Relaxed structures: Sn2Si2Ge3C

Films of Sn2Si2Ge3C with (010) faces were cut to different thicknesses. Each has the bulk's composition, and bare surfaces. Indices refer to the conventional cell of the ordered crystal (Cm). The in-plane lattice was held at the bulk's, and all atoms relaxed.

The (010) surface of Sn2Si2Ge3C (Cm), 3.9 Å film, relaxed in PBE:
16
Lattice="13.1084 -0.0037 0 -0.0291 6.9498 0 0 0 14.9392" pbc="T T F"
Si 1.077 1.528 6.097
Ge 7.643 4.951 6.069
Sn 10.685 6.296 6.137
Si 12.109 1.269 7.339
Ge 1.572 3.645 7.331
Ge 12.194 4.349 7.392
C 4.577 6.278 7.375
Sn 2.431 6.419 7.36
Ge 5.654 0.876 7.548
Ge 8.14 0.168 7.608
C 11.146 2.801 7.564
Sn 9 2.943 7.579
Si 5.541 4.745 7.6
Sn 4.146 2.823 8.802
Si 7.617 5.001 8.842
Ge 1.103 1.478 8.87

The (010) surface of Sn2Si2Ge3C (Cm), 5.8 Å film, relaxed in PBE:
24
Lattice="13.1084 -0.0037 0 -0.0291 6.9498 0 0 0 16.8783" pbc="T T F"
Sn 2.336 5.829 5.996
Ge 5.331 0.761 6.169
Ge 8.271 4.62 6.219
Sn 10.564 6.072 6.813
C 4.279 6.331 7.002
Ge 7.968 0.378 7.074
Si 1.175 0.993 7.107
Si 11.964 1.345 7.196
Sn 4.954 2.456 8.439
Ge 2.277 2.63 8.439
C 11.298 2.596 8.439
Sn 9.022 2.884 8.439
Ge 12.044 4.445 8.439
Ge 1.366 4.962 8.439
Si 7.278 5.327 8.439
Si 4.935 5.398 8.439
Si 11.964 1.345 9.683
Ge 7.968 0.378 9.805
Si 1.175 0.993 9.771
C 4.279 6.331 9.876
Sn 10.564 6.072 10.065
Ge 5.331 0.761 10.71
Ge 8.271 4.62 10.66
Sn 2.336 5.829 10.883

The (010) surface of Sn2Si2Ge3C (Cm), 7.8 Å film, relaxed in PBE:
32
Lattice="13.1084 -0.0037 0 -0.0291 6.9498 0 0 0 18.8175" pbc="T T F"
Ge 8.126 5.4 5.629
Sn 2.604 5.861 5.788
Sn 10.581 5.89 6.631
Ge 5.387 0.8 6.794
Ge 7.886 0.515 6.983
Si 1.047 0.73 7.137
C 4.369 6.158 7.081
Si 11.938 0.969 7.587
Ge 1.297 4.827 7.995
Si 7.57 5.04 8.097
Ge 11.971 4.236 8.254
Si 5.163 5.202 8.409
Ge 1.935 2.426 8.622
C 11.272 2.388 8.646
Sn 8.918 2.52 8.58
Sn 4.571 2.608 8.753
Sn 11.11 6.081 10.065
C 4.703 5.865 10.171
Ge 8.474 5.9 10.195
Sn 2.349 5.997 10.238
Si 11.732 1.726 10.409
Ge 5.432 0.762 10.563
Si 1.03 1.567 10.72
Ge 7.865 1.35 10.823
Si 5.37 4.446 11.231
C 10.938 2.681 11.736
Si 7.587 4.203 11.681
Ge 1.317 3.992 11.834
Ge 11.927 4.273 12.023
Sn 4.041 2.416 12.187
Sn 9.173 2.384 13.03
Ge 1.587 1.927 13.189

The (010) surface of Sn2Si2Ge3C (Cm), 9.7 Å film, relaxed in PBE:
40
Lattice="13.1084 -0.0037 0 -0.0291 6.9498 0 0 0 20.7567" pbc="T T F"
Ge 7.929 1.119 5.811
Ge 7.936 5.448 5.963
Si 0.856 1.378 6.303
Sn 10.407 5.788 6.845
Sn 2.468 6.246 6.792
Ge 5.729 0.766 6.889
C 4.567 6.21 7.224
Si 12.026 0.855 7.577
Sn 8.787 2.247 8.212
Ge 11.859 4.079 8.325
Ge 1.244 4.432 8.287
Si 7.687 4.746 8.338
Ge 1.959 2.099 8.353
Sn 4.559 2.649 8.368
C 11.183 2.181 8.664
Si 5.239 5.223 8.657
Ge 5.373 0.983 10.378
Ge 7.854 1.041 10.378
Si 1.033 1.241 10.378
Si 11.742 1.468 10.378
Ge 8.532 5.672 10.378
Sn 11.172 5.765 10.378
Sn 2.304 5.859 10.378
C 4.704 5.965 10.378
C 11.183 2.181 12.093
Si 5.239 5.223 12.1
Ge 1.959 2.099 12.404
Sn 4.559 2.649 12.389
Ge 11.859 4.079 12.431
Si 7.687 4.746 12.419
Sn 8.787 2.247 12.545
Ge 1.244 4.432 12.469
Si 12.026 0.855 13.18
C 4.567 6.21 13.532
Ge 5.729 0.766 13.868
Sn 10.407 5.788 13.912
Sn 2.468 6.246 13.965
Si 0.856 1.378 14.454
Ge 7.936 5.448 14.794
Ge 7.929 1.119 14.946
